Relaxed structures: LiRuGa4

In LiRuGa4, one Li atom in 4 was replaced by Mn, Zn or Ag. All runs used one cell of 24 atoms, in which the atoms and the lattice relaxed.

LiRuGa4 (P4/mmm), relaxed in PBE (GPAW):
{"group": "P4/mmm", "cell": {"a": 4.412, "c": 5.391}, "sites": [["Ga", "4i", 0, 0.5, 0.2538], ["Li", "1a", 0, 0, 0], ["Ru", "1b", 0, 0, 0.5]]}

Mn substituting for Li in LiRuGa4 (P4/mmm), 1 in 4, spin-polarized, relaxed in PBE (GPAW):
{"group": "I4/mmm", "cell": {"a": 8.784, "c": 10.766}, "sites": [["Ga", "16n", 0, 0.2481, 0.1254], ["Ga", "16n", 0, 0.25, 0.3735], ["Li", "2b", 0, 0, 0.5], ["Li", "4c", 0, 0.5, 0], ["Mn", "2a", 0, 0, 0], ["Ru", "4d", 0, 0.5, 0.25], ["Ru", "4e", 0, 0, 0.2526]]}

Zn substituting for Li in LiRuGa4 (P4/mmm), 1 in 4, relaxed in PBE (GPAW):
{"group": "I4/mmm", "cell": {"a": 8.876, "c": 10.751}, "sites": [["Ga", "16n", 0, 0.2478, 0.3741], ["Ga", "16n", 0, 0.2552, 0.1283], ["Li", "2b", 0, 0, 0.5], ["Li", "4c", 0, 0.5, 0], ["Ru", "4d", 0, 0.5, 0.25], ["Ru", "4e", 0, 0, 0.2444], ["Zn", "2a", 0, 0, 0]]}

Ag substituting for Li in LiRuGa4 (P4/mmm), 1 in 4, relaxed in PBE (GPAW):
{"group": "I4/mmm", "cell": {"a": 8.847, "c": 10.971}, "sites": [["Ag", "2a", 0, 0, 0], ["Ga", "16n", 0, 0.2492, 0.3767], ["Ga", "16n", 0, 0.253, 0.134], ["Li", "2b", 0, 0, 0.5], ["Li", "4c", 0, 0.5, 0], ["Ru", "4d", 0, 0.5, 0.25], ["Ru", "4e", 0, 0, 0.2539]]}
